Relaxed structures: Fe3Si

In Fe3Si, one Si atom in 8 was replaced by Cr or Pt. All runs used one cell of 32 atoms, in which the atoms and the lattice relaxed.

Fe3Si (Fm-3m), spin-polarized, relaxed in vdW-DF2 (VASP):
{"group": "Fm-3m", "cell": {"a": 5.704}, "sites": [["Fe", "4a", 0, 0, 0], ["Fe", "8c", 0.25, 0.25, 0.25], ["Si", "4b", 0, 0, 0.5]]}

Cr substituting for Si in Fe3Si (Fm-3m), 1 in 8, spin-polarized, relaxed in r2SCAN (our DFT code) (doubtful):
{"group": "Fm-3m", "cell": {"a": 11.271}, "sites": [["Cr", "4b", 0, 0, 0.5], ["Fe", "8c", 0.25, 0.25, 0.25], ["Fe", "24e", 0, 0, 0.2487], ["Fe", "32f", 0.1252, 0.1252, 0.1252], ["Fe", "32f", 0.1253, 0.1253, 0.3747], ["Si", "4a", 0, 0, 0], ["Si", "24d", 0, 0.25, 0.25]]}

Cr substituting for Si in Fe3Si (Fm-3m), 1 in 8, spin-polarized, relaxed in PBEsol (our DFT code) (doubtful):
{"group": "Fm-3m", "cell": {"a": 11.062}, "sites": [["Cr", "4b", 0, 0, 0.5], ["Fe", "8c", 0.25, 0.25, 0.25], ["Fe", "24e", 0, 0, 0.2499], ["Fe", "32f", 0.1245, 0.1245, 0.3755], ["Fe", "32f", 0.1251, 0.1251, 0.1251], ["Si", "4a", 0, 0, 0], ["Si", "24d", 0, 0.25, 0.25]]}

Cr substituting for Si in Fe3Si (Fm-3m), 1 in 8, spin-polarized, relaxed in vdW-DF2 (VASP) (doubtful):
{"group": "Fm-3m", "cell": {"a": 11.42}, "sites": [["Cr", "4b", 0, 0, 0.5], ["Fe", "8c", 0.25, 0.25, 0.25], ["Fe", "24e", 0, 0, 0.2496], ["Fe", "32f", 0.1243, 0.1243, 0.3757], ["Fe", "32f", 0.1251, 0.1251, 0.1251], ["Si", "4a", 0, 0, 0], ["Si", "24d", 0, 0.25, 0.25]]}

Pt substituting for Si in Fe3Si (Fm-3m), 1 in 8, spin-polarized, relaxed in r2SCAN (our DFT code):
{"group": "Fm-3m", "cell": {"a": 11.334}, "sites": [["Fe", "8c", 0.25, 0.25, 0.25], ["Fe", "24e", 0, 0, 0.2486], ["Fe", "32f", 0.1251, 0.1251, 0.1251], ["Fe", "32f", 0.1281, 0.1281, 0.3719], ["Pt", "4b", 0, 0, 0.5], ["Si", "4a", 0, 0, 0], ["Si", "24d", 0, 0.25, 0.25]]}

Pt substituting for Si in Fe3Si (Fm-3m), 1 in 8, spin-polarized, relaxed in PBEsol (our DFT code):
{"group": "Fm-3m", "cell": {"a": 11.134}, "sites": [["Fe", "8c", 0.25, 0.25, 0.25], ["Fe", "24e", 0, 0, 0.2518], ["Fe", "32f", 0.1244, 0.1244, 0.1244], ["Fe", "32f", 0.1294, 0.1294, 0.3706], ["Pt", "4b", 0, 0, 0.5], ["Si", "4a", 0, 0, 0], ["Si", "24d", 0, 0.25, 0.25]]}

Pt substituting for Si in Fe3Si (Fm-3m), 1 in 8, spin-polarized, relaxed in vdW-DF2 (VASP):
{"group": "Fm-3m", "cell": {"a": 11.505}, "sites": [["Fe", "8c", 0.25, 0.25, 0.25], ["Fe", "24e", 0, 0, 0.2508], ["Fe", "32f", 0.1243, 0.1243, 0.1243], ["Fe", "32f", 0.1297, 0.1297, 0.3703], ["Pt", "4b", 0, 0, 0.5], ["Si", "4a", 0, 0, 0], ["Si", "24d", 0, 0.25, 0.25]]}
